Relaxed structures from a DFT study of Sb on Zn's site in ZnTe (F-43m)

They can include metastable forms and reference structures, such as a clean host or a free molecule. Learned potentials proposed many of the starting structures, and made any amorphous part.

A periodic cell (SbTe27Zn26, charge -1, net moment 2 μB), relaxed in HSE06:
54
Lattice="9.1221 0 -9.1221 0 9.1221 -9.1221 9.1221 9.1221 0" pbc="T T T"
Zn 12.028 12.079 -18.182
Te 10.461 10.452 -16.907
Te 13.598 13.593 -16.73
Te 16.21 16.543 -16.239
Zn 12.078 9.212 -15.29
Zn 9.188 12.081 -15.336
Zn 15.168 12.159 -15.182
Zn 9.048 6.095 -15.111
Te 10.637 13.599 -13.764
Te 10.625 7.636 -13.689
Te 13.675 10.574 -13.692
Te 13.673 16.74 -13.687
Te 7.617 10.74 -13.65
Te 16.71 13.609 -13.625
Zn 9.107 9.155 -12.162
Zn 12.184 12.159 -12.199
Zn 15.199 15.209 -12.171
Zn 12.143 6.131 -12.146
Zn 15.274 9.214 -12.092
Zn 18.171 12.108 -12.054
Te 11.111 16.561 -11.129
Te 13.744 13.609 -10.659
Te 10.634 4.556 -10.642
Te 7.597 7.613 -10.649
Te 13.681 7.64 -10.634
Te 4.596 10.74 -10.626
Te 10.63 10.677 -10.642
Te 7.618 13.794 -10.625
Te 16.87 10.496 -10.493
Zn 3.14 6.095 -9.199
Zn 15.313 12.111 -9.193
Sb 9.044 16.88 -9.176
Zn 9.123 6.089 -9.122
Zn 15.093 6.069 -9.069
Zn 6.084 9.155 -9.137
Zn 12.156 9.159 -9.113
Zn 9.114 12.227 -9.13
Te 10.593 13.83 -7.655
Te 7.605 4.557 -7.607
Te 4.558 7.636 -7.617
Te 10.642 7.618 -7.601
Te 7.604 10.677 -7.614
Te 13.627 10.759 -7.631
Zn 2.98 3.194 -6.141
Zn 6.101 6.133 -6.098
Zn 12.162 6.078 -6.082
Zn 9.132 9.16 -6.086
Zn 5.916 0.262 -5.941
Te 4.552 4.628 -4.571
Te 7.614 7.64 -4.56
Te 10.616 10.757 -4.614
Zn 3.179 0.258 -3.198
Zn 9.18 6.075 -3.143
Zn 6.109 3.163 -3.012

A periodic cell (SbTe27Zn26, charge +3), relaxed in DD-RSH-CAM:
54
Lattice="9.1221 0 -9.1221 0 9.1221 -9.1221 9.1221 9.1221 0" pbc="T T T"
Te 13.71 13.709 -16.685
Te 16.674 16.648 -16.676
Te 10.765 10.739 -16.588
Te 7.612 10.624 -13.656
Te 13.688 10.691 -13.677
Te 10.677 13.707 -13.66
Te 16.696 13.703 -13.698
Te 13.684 16.71 -13.682
Te 10.64 7.598 -13.639
Zn 6.098 6.118 -12.147
Zn 9.121 9.124 -12.124
Zn 12.131 12.152 -12.124
Te 16.61 10.721 -10.767
Te 13.664 13.705 -10.675
Te 10.686 16.647 -10.698
Te 10.628 4.575 -10.622
Te 7.602 7.603 -10.638
Te 13.64 7.595 -10.643
Te 4.578 10.626 -10.621
Te 10.637 10.632 -10.637
Te 7.599 13.627 -10.644
Sb 9.132 0.075 -9.113
Zn 9.122 6.126 -9.121
Zn 6.116 9.125 -9.121
Zn 12.129 9.124 -9.121
Zn 9.123 12.13 -9.121
Zn 5.994 3.13 -9.034
Zn 3.102 6.013 -9.003
Te 7.615 4.575 -7.621
Te 4.596 7.601 -7.605
Te 10.64 7.602 -7.605
Te 7.606 10.632 -7.606
Te 13.663 10.625 -7.623
Te 10.641 13.631 -7.603
Zn 3.059 3.03 -6.07
Zn 6.066 6.047 -6.079
Zn 12.149 6.122 -6.094
Zn 9.123 9.123 -6.116
Zn 6.121 12.153 -6.109
Zn 6.013 0.098 -6.016
Zn 9.013 3.141 -5.977
Zn 0.123 6.013 -6.017
Zn 3.135 8.993 -5.981
Te 4.558 4.541 -4.563
Te 7.598 7.593 -4.61
Te 10.63 10.623 -4.589
Zn 3.11 0.098 -3.106
Zn 6.059 3.03 -3.054
Zn 0.108 3.132 -3.134
Zn 8.994 6.015 -3.104
Zn 5.993 8.987 -3.131
Zn 3.048 6.047 -3.048
Zn 3.137 3.139 -0.087
Zn 6.021 6.015 -0.124

A periodic cell (SbTe27Zn26, charge +2, net moment 1 μB), relaxed in DD-RSH-CAM:
54
Lattice="9.1221 0 -9.1221 0 9.1221 -9.1221 9.1221 9.1221 0" pbc="T T T"
Te 13.69 13.685 -16.689
Te 10.74 10.754 -16.621
Te 16.589 16.619 -16.561
Te 13.689 10.663 -13.677
Te 10.674 13.684 -13.675
Te 16.703 13.684 -13.677
Te 13.69 16.692 -13.676
Te 10.642 7.607 -13.648
Te 7.61 10.643 -13.644
Zn 6.106 6.105 -12.137
Zn 9.129 9.133 -12.126
Zn 12.152 12.152 -12.137
Te 10.802 16.62 -10.777
Te 16.628 10.777 -10.743
Te 13.688 13.684 -10.664
Te 10.646 4.594 -10.628
Te 7.609 7.61 -10.632
Te 13.672 7.61 -10.626
Te 4.595 10.644 -10.629
Te 10.645 10.644 -10.628
Te 7.617 13.678 -10.625
Zn 9.13 6.123 -9.114
Zn 6.115 9.133 -9.113
Zn 12.147 9.134 -9.114
Zn 9.13 12.154 -9.114
Sb 9.121 18.23 -9.121
Zn 6.018 3.122 -9.029
Zn 3.111 6.029 -9.044
Te 7.613 4.594 -7.6
Te 4.591 7.609 -7.6
Te 10.648 7.611 -7.597
Te 7.615 10.645 -7.598
Te 13.665 10.643 -7.599
Te 10.643 13.672 -7.602
Zn 3.055 3.064 -6.072
Zn 6.08 6.085 -6.06
Zn 12.151 6.107 -6.09
Zn 9.131 9.134 -6.099
Zn 6.106 12.152 -6.091
Zn 6.006 0.093 -5.988
Zn 9.037 3.119 -6.001
Zn 0.079 6.029 -6.01
Zn 3.102 9.044 -6.017
Te 4.569 4.563 -4.552
Te 7.618 7.611 -4.575
Te 10.649 10.642 -4.583
Zn 3.133 0.094 -3.115
Zn 0.101 3.123 -3.108
Zn 9.064 6.037 -3.088
Zn 6.036 9.05 -3.087
Zn 6.086 3.067 -3.031
Zn 3.063 6.084 -3.039
Zn 3.116 3.118 -0.076
Zn 6.033 6.036 -0.054

A periodic cell (SbTe27Zn26, charge +1), relaxed in DD-RSH-CAM:
54
Lattice="9.1221 0 -9.1221 0 9.1221 -9.1221 9.1221 9.1221 0" pbc="T T T"
Zn 15.152 15.189 -18.192
Te 10.626 10.636 -16.741
Te 13.645 13.624 -16.708
Te 16.434 16.626 -16.378
Zn 9.121 6.054 -15.12
Te 10.631 7.611 -13.657
Te 13.673 10.616 -13.692
Te 10.654 13.625 -13.718
Te 13.691 16.655 -13.675
Te 7.599 10.679 -13.617
Te 16.712 13.636 -13.649
Zn 12.189 6.12 -12.15
Zn 12.166 12.146 -12.159
Zn 9.172 15.19 -12.209
Zn 6.112 6.078 -12.134
Zn 9.128 9.143 -12.13
Te 10.992 16.623 -10.928
Te 16.682 10.753 -10.681
Te 13.719 13.635 -10.657
Te 10.653 4.598 -10.633
Te 7.609 7.609 -10.635
Te 13.695 7.619 -10.603
Te 4.628 10.68 -10.645
Te 10.643 10.659 -10.623
Te 7.647 13.777 -10.594
Sb 9.06 17.968 -9.184
Zn 3.129 6.051 -9.122
Zn 9.132 6.119 -9.111
Zn 6.113 9.143 -9.116
Zn 12.152 9.143 -9.107
Zn 9.132 12.19 -9.111
Zn 6.055 3.088 -9.03
Te 7.612 4.598 -7.589
Te 4.588 7.609 -7.612
Te 10.653 7.609 -7.59
Te 7.62 10.659 -7.601
Te 13.642 10.676 -7.58
Te 10.624 13.759 -7.621
Zn 9.055 3.049 -6.066
Zn 3.026 3.135 -6.094
Zn 6.095 6.119 -6.053
Zn 12.151 6.072 -6.09
Zn 3.05 9.066 -6.072
Zn 9.136 9.143 -6.091
Zn 6.085 12.145 -6.076
Zn 5.946 0.141 -5.919
Te 10.664 10.674 -4.6
Te 4.572 4.594 -4.55
Te 7.641 7.62 -4.546
Zn 3.202 0.139 -3.174
Zn 0.09 3.086 -3.066
Zn 6.125 3.15 -2.998
Zn 6.071 9.096 -3.049
Zn 3.056 3.051 -0.068

A periodic cell (SbTe27Zn26, net moment 1 μB), relaxed in DD-RSH-CAM:
54
Lattice="9.1221 0 -9.1221 0 9.1221 -9.1221 9.1221 9.1221 0" pbc="T T T"
Zn 12.062 12.064 -18.157
Zn 15.131 15.182 -18.16
Te 10.429 10.432 -16.943
Te 13.616 13.606 -16.706
Te 16.416 16.606 -16.343
Zn 12.058 9.198 -15.312
Zn 9.216 12.065 -15.307
Zn 15.202 12.174 -15.182
Zn 12.194 15.207 -15.174
Zn 9.143 6.092 -15.092
Te 10.671 7.647 -13.652
Te 13.629 10.627 -13.74
Te 10.661 13.61 -13.749
Te 7.657 10.742 -13.609
Te 16.74 13.64 -13.63
Te 13.73 16.7 -13.641
Zn 15.168 9.17 -12.2
Zn 12.187 12.175 -12.168
Zn 9.209 15.188 -12.231
Zn 6.137 6.085 -12.114
Zn 12.198 6.145 -12.123
Zn 9.143 9.157 -12.129
Zn 6.156 12.29 -12.093
Te 11.03 16.607 -10.946
Te 16.66 10.775 -10.704
Te 10.702 4.597 -10.594
Te 7.635 7.622 -10.612
Te 13.721 7.649 -10.594
Te 4.641 10.743 -10.591
Te 10.667 10.678 -10.611
Te 13.743 13.642 -10.632
Te 7.675 13.801 -10.571
Zn 3.161 6.09 -9.103
Zn 9.154 6.11 -9.093
Zn 6.12 9.157 -9.104
Zn 12.176 9.161 -9.088
Zn 9.157 12.207 -9.093
Zn 6.105 3.103 -9.007
Te 4.599 7.647 -7.574
Te 10.68 7.619 -7.568
Te 7.638 10.679 -7.58
Te 13.669 10.699 -7.554
Te 10.648 13.788 -7.602
Te 7.655 4.598 -7.542
Zn 3.054 3.167 -6.07
Zn 9.162 9.161 -6.072
Zn 6.127 6.145 -6.046
Zn 6.005 0.187 -5.889
Te 10.695 10.697 -4.576
Te 4.602 4.625 -4.523
Te 7.655 7.652 -4.526
Zn 3.238 0.185 -3.117
Zn 0.115 3.099 -3.019
Sb 8.576 8.342 -0.542

A periodic cell (SbTe27Zn26, charge -1), relaxed in DD-RSH-CAM:
54
Lattice="9.1221 0 -9.1221 0 9.1221 -9.1221 9.1221 9.1221 0" pbc="T T T"
Zn 15.165 15.231 -18.175
Te 10.62 10.492 -16.84
Te 13.627 13.602 -16.764
Te 16.511 16.621 -16.393
Zn 12.224 9.165 -15.179
Zn 15.177 12.147 -15.2
Zn 18.177 15.103 -15.053
Te 10.624 13.536 -13.809
Te 13.713 16.693 -13.791
Te 10.645 7.606 -13.706
Te 7.607 10.685 -13.647
Te 13.695 10.655 -13.617
Te 16.611 13.627 -13.58
Zn 9.135 9.121 -12.162
Zn 12.174 6.142 -12.14
Zn 15.296 9.245 -12.052
Zn 18.133 12.136 -12.076
Zn 6.173 12.298 -12.117
Zn 12.236 12.268 -12.107
Zn 15.044 15.151 -12.085
Te 11.301 16.395 -11.262
Te 10.618 4.587 -10.675
Te 7.577 7.58 -10.695
Te 4.613 10.694 -10.708
Te 10.647 10.662 -10.663
Te 13.706 7.641 -10.618
Te 7.693 13.836 -10.607
Te 16.816 10.621 -10.464
Te 13.53 13.802 -10.462
Zn 15.171 12.215 -9.323
Zn 6.085 9.128 -9.183
Zn 9.089 6.092 -9.126
Zn 12.151 9.154 -9.104
Zn 9.12 12.171 -9.144
Sb 9.546 17.298 -9.068
Zn 2.501 6.611 -8.62
Te 7.558 4.543 -7.646
Te 4.642 7.635 -7.563
Te 10.626 7.601 -7.614
Te 7.578 10.649 -7.639
Te 13.677 10.72 -7.649
Te 10.566 13.628 -7.512
Zn 9.066 2.955 -6.22
Zn 3.079 3.074 -6.075
Zn 12.132 6.043 -6.109
Zn 6.136 6.079 -6.057
Zn 9.113 9.14 -6.103
Zn 5.994 0.163 -6.039
Te 10.57 10.746 -4.615
Te 4.577 4.598 -4.534
Te 7.597 7.655 -4.542
Zn 3.16 0.211 -3.299
Zn 9.215 6.109 -3.183
Zn 2.986 3.006 -0.087

A periodic cell (SbTe27Zn26, charge -2, net moment 1 μB), relaxed in DD-RSH-CAM:
54
Lattice="9.1221 0 -9.1221 0 9.1221 -9.1221 9.1221 9.1221 0" pbc="T T T"
Zn 12.014 12.102 -18.152
Zn 15.125 15.165 -18.151
Te 10.44 10.462 -16.895
Te 13.586 13.615 -16.678
Te 16.564 16.678 -16.567
Zn 9.241 12.119 -15.297
Zn 12.081 9.283 -15.236
Zn 15.164 12.146 -15.162
Zn 12.131 15.184 -15.096
Zn 18.152 15.164 -15.125
Te 13.862 16.736 -13.827
Te 10.616 7.623 -13.701
Te 7.64 10.724 -13.66
Te 10.543 13.649 -13.665
Te 13.639 10.659 -13.617
Te 16.672 13.624 -13.593
Zn 12.147 6.156 -12.139
Zn 9.113 9.145 -12.147
Zn 15.266 9.257 -12.075
Zn 12.206 12.302 -12.107
Zn 15.107 15.146 -12.086
Zn 9.055 3.007 -12.044
Te 11.58 16.307 -11.504
Te 10.635 4.592 -10.627
Te 7.577 7.601 -10.648
Te 13.707 7.627 -10.612
Te 4.575 10.745 -10.612
Te 10.647 10.664 -10.633
Te 7.582 13.705 -10.594
Te 16.887 10.519 -10.47
Te 13.652 13.722 -10.461
Sb 9.382 16.857 -9.6
Zn 15.285 12.15 -9.266
Zn 9.095 6.102 -9.087
Zn 6.043 9.128 -9.143
Zn 12.164 9.148 -9.095
Zn 9.104 12.165 -9.105
Zn 2.527 6.64 -8.849
Te 7.595 4.542 -7.588
Te 10.658 7.598 -7.57
Te 7.574 10.63 -7.591
Te 13.681 10.727 -7.636
Te 10.585 13.691 -7.562
Te 4.54 7.669 -7.542
Zn 6.117 0.19 -6.11
Zn 3.048 3.11 -6.104
Zn 6.092 6.093 -6.089
Zn 9.124 9.125 -6.065
Te 10.605 10.743 -4.606
Te 4.55 4.606 -4.54
Te 7.565 7.647 -4.543
Zn 3.275 0.284 -3.299
Zn 6.105 3.106 -3.022
Zn 9.101 6.304 -2.876

A periodic cell (SbTe27Zn26, charge -3), relaxed in DD-RSH-CAM:
54
Lattice="9.1221 0 -9.1221 0 9.1221 -9.1221 9.1221 9.1221 0" pbc="T T T"
Zn 15.143 15.167 -18.102
Te 10.386 10.522 -16.851
Te 16.86 16.709 -16.871
Te 13.545 13.662 -16.621
Zn 12.03 9.245 -15.274
Zn 9.197 12.144 -15.231
Zn 18.11 15.167 -15.167
Zn 15.118 12.152 -15.135
Zn 12.09 15.249 -14.97
Te 14.074 16.792 -14.099
Te 10.578 7.603 -13.692
Te 7.587 10.697 -13.668
Te 13.593 10.616 -13.617
Te 10.467 13.675 -13.591
Te 16.63 13.652 -13.577
Zn 9.066 9.126 -12.152
Zn 12.117 6.142 -12.124
Zn 12.106 12.233 -12.127
Zn 15.009 15.255 -12.146
Zn 8.991 3.012 -12.002
Zn 15.249 9.251 -12.047
Te 11.81 16.416 -11.894
Zn 9.082 15.341 -11.784
Te 10.59 4.602 -10.599
Te 7.521 7.599 -10.629
Te 13.679 7.604 -10.586
Te 10.589 10.626 -10.597
Te 4.518 10.736 -10.565
Te 7.479 13.59 -10.542
Te 13.571 13.725 -10.535
Te 16.811 10.549 -10.412
Sb 9.867 16.959 -9.915
Zn 15.189 12.181 -9.245
Zn 9.047 6.105 -9.052
Zn 5.967 9.094 -9.095
Zn 12.14 9.123 -9.068
Zn 11.772 15.384 -9.136
Zn 11.986 3.012 -8.987
Zn 9.034 12.113 -9.034
Te 7.533 4.556 -7.558
Te 4.428 7.584 -7.588
Te 13.659 10.711 -7.614
Te 10.615 7.598 -7.524
Te 7.514 10.567 -7.514
Te 10.556 13.614 -7.52
Zn 6.38 0.165 -6.403
Zn 6.06 6.177 -6.072
Zn 3.006 3.071 -6.049
Zn 9.093 9.091 -5.957
Te 4.526 4.607 -4.537
Te 10.573 10.742 -4.531
Te 7.562 7.587 -4.439
Zn 3.509 0.388 -3.502
Zn 6.026 3.06 -3.015

A periodic cell (SbTe27Zn26, charge -1, net moment 2 μB), relaxed in DD-RSH-CAM:
54
Lattice="9.1221 0 -9.1221 0 9.1221 -9.1221 9.1221 9.1221 0" pbc="T T T"
Zn 12.012 12.069 -18.182
Te 10.437 10.418 -16.93
Te 13.583 13.585 -16.729
Te 16.206 16.563 -16.235
Zn 9.187 12.071 -15.352
Zn 12.073 9.212 -15.296
Zn 15.168 12.164 -15.183
Zn 12.166 15.202 -15.201
Zn 9.042 6.095 -15.113
Te 10.637 13.589 -13.778
Te 10.623 7.637 -13.691
Te 13.673 10.582 -13.694
Te 13.674 16.747 -13.685
Te 7.624 10.75 -13.641
Te 16.711 13.601 -13.612
Zn 12.146 6.134 -12.151
Zn 9.106 9.152 -12.161
Zn 12.184 12.164 -12.198
Zn 15.196 15.209 -12.175
Zn 15.277 9.215 -12.088
Zn 18.172 12.098 -12.039
Te 11.116 16.58 -11.135
Te 7.594 7.609 -10.65
Te 13.757 13.602 -10.658
Te 10.639 4.566 -10.646
Te 13.683 7.638 -10.631
Te 10.63 10.678 -10.642
Te 4.606 10.751 -10.62
Te 7.622 13.802 -10.621
Te 16.893 10.463 -10.47
Zn 3.138 6.095 -9.205
Zn 15.327 12.101 -9.192
Sb 9.053 16.834 -9.169
Zn 9.122 6.088 -9.123
Zn 15.095 6.067 -9.063
Zn 6.085 9.153 -9.137
Zn 12.154 9.155 -9.114
Zn 9.115 12.225 -9.13
Te 10.588 13.84 -7.66
Te 7.601 4.567 -7.603
Te 4.558 7.636 -7.619
Te 10.644 7.613 -7.6
Te 7.605 10.678 -7.613
Te 13.618 10.769 -7.636
Zn 2.976 3.203 -6.145
Zn 6.097 6.135 -6.094
Zn 9.132 9.155 -6.088
Zn 5.909 0.287 -5.934
Te 4.552 4.624 -4.571
Te 7.616 7.639 -4.557
Te 10.61 10.767 -4.623
Zn 3.186 0.284 -3.205
Zn 9.186 6.073 -3.141
Zn 6.112 3.171 -3.01

A periodic cell (SbTe27Zn26, charge -1), relaxed in r2SCAN+rVV10:
54
Lattice="9.1221 0 -9.1221 0 9.1221 -9.1221 9.1221 9.1221 0" pbc="T T T"
Te 10.648 10.528 -16.8
Te 13.626 13.598 -16.764
Te 16.504 16.599 -16.399
Zn 12.223 9.159 -15.172
Zn 15.174 12.146 -15.202
Zn 18.172 15.108 -15.042
Te 10.63 13.54 -13.81
Te 13.708 16.708 -13.784
Te 10.638 7.606 -13.688
Te 7.604 10.677 -13.663
Te 13.693 10.641 -13.63
Te 16.626 13.615 -13.591
Zn 9.126 9.126 -12.157
Zn 12.178 6.143 -12.136
Zn 15.282 9.241 -12.061
Zn 18.134 12.139 -12.08
Zn 12.229 12.247 -12.123
Zn 15.063 15.15 -12.103
Te 11.268 16.405 -11.271
Te 10.619 4.576 -10.673
Te 7.57 7.579 -10.685
Te 4.609 10.692 -10.713
Te 10.644 10.659 -10.653
Te 13.704 7.638 -10.613
Te 7.688 13.823 -10.61
Te 16.795 10.626 -10.499
Te 13.566 13.757 -10.5
Zn 15.183 12.203 -9.309
Zn 6.079 9.132 -9.174
Zn 9.093 6.092 -9.125
Zn 15.156 6.103 -9.052
Zn 12.15 9.154 -9.099
Zn 9.124 12.177 -9.131
Sb 9.566 17.322 -9.061
Zn 2.485 6.634 -8.63
Te 7.564 4.544 -7.644
Te 4.626 7.633 -7.564
Te 10.626 7.599 -7.612
Te 7.58 10.647 -7.633
Te 13.674 10.713 -7.637
Te 10.567 13.648 -7.506
Zn 9.069 2.97 -6.208
Zn 3.069 3.081 -6.076
Zn 12.14 6.049 -6.11
Zn 6.141 6.095 -6.062
Zn 9.121 9.147 -6.097
Zn 6.001 0.148 -6.048
Te 10.582 10.743 -4.604
Te 4.58 4.603 -4.544
Te 7.601 7.658 -4.54
Zn 3.15 0.208 -3.288
Zn 9.21 6.106 -3.192
Zn 6.171 3.175 -3.004
Zn 2.994 3.009 -0.087

A periodic cell (SbTe27Zn26, atomic moments summing to 0.5 μB), relaxed in r2SCAN+rVV10:
54
Lattice="9.1221 0 -9.1221 0 9.1221 -9.1221 9.1221 9.1221 0" pbc="T T T"
Te 13.629 13.636 -16.743
Te 10.732 10.795 -16.639
Te 16.335 16.588 -16.412
Zn 12.204 9.165 -15.164
Zn 15.186 12.174 -15.201
Zn 18.165 15.188 -15.133
Te 10.595 7.644 -13.709
Te 7.547 10.693 -13.678
Te 10.626 13.636 -13.741
Te 13.643 16.709 -13.725
Te 13.73 10.633 -13.637
Te 16.704 13.614 -13.627
Zn 12.131 6.146 -12.189
Zn 9.085 9.166 -12.173
Zn 12.171 12.177 -12.182
Zn 15.177 15.203 -12.191
Zn 15.288 9.187 -12.081
Zn 18.171 12.089 -12.088
Te 10.956 16.59 -11.033
Te 10.599 4.595 -10.7
Te 7.566 7.616 -10.68
Te 13.653 7.639 -10.658
Te 4.567 10.693 -10.7
Te 10.611 10.678 -10.666
Te 13.743 13.615 -10.662
Te 7.593 13.778 -10.652
Te 16.873 10.499 -10.494
Zn 9.096 6.111 -9.153
Zn 6.073 9.166 -9.163
Zn 15.283 12.088 -9.199
Zn 9.096 12.214 -9.154
Zn 12.234 15.19 -9.203
Zn 15.095 6.081 -9.137
Zn 12.13 9.159 -9.138
Sb 0.52 8.375 -8.603
Te 7.548 4.596 -7.65
Te 4.535 7.645 -7.653
Te 10.581 13.788 -7.666
Te 10.617 7.615 -7.632
Te 7.583 10.679 -7.639
Te 13.613 10.727 -7.648
Zn 9.008 3.105 -6.1
Zn 6.055 6.145 -6.119
Zn 12.121 6.084 -6.128
Zn 9.11 9.159 -6.12
Zn 12.102 12.281 -6.149
Zn 5.895 0.171 -6.008
Te 4.523 4.625 -4.602
Te 7.588 7.639 -4.597
Te 10.6 10.729 -4.638
Zn 3.115 0.171 -3.232
Zn 9.108 6.081 -3.153
Zn 6.066 3.16 -3.057
Zn 3.026 3.106 -0.115
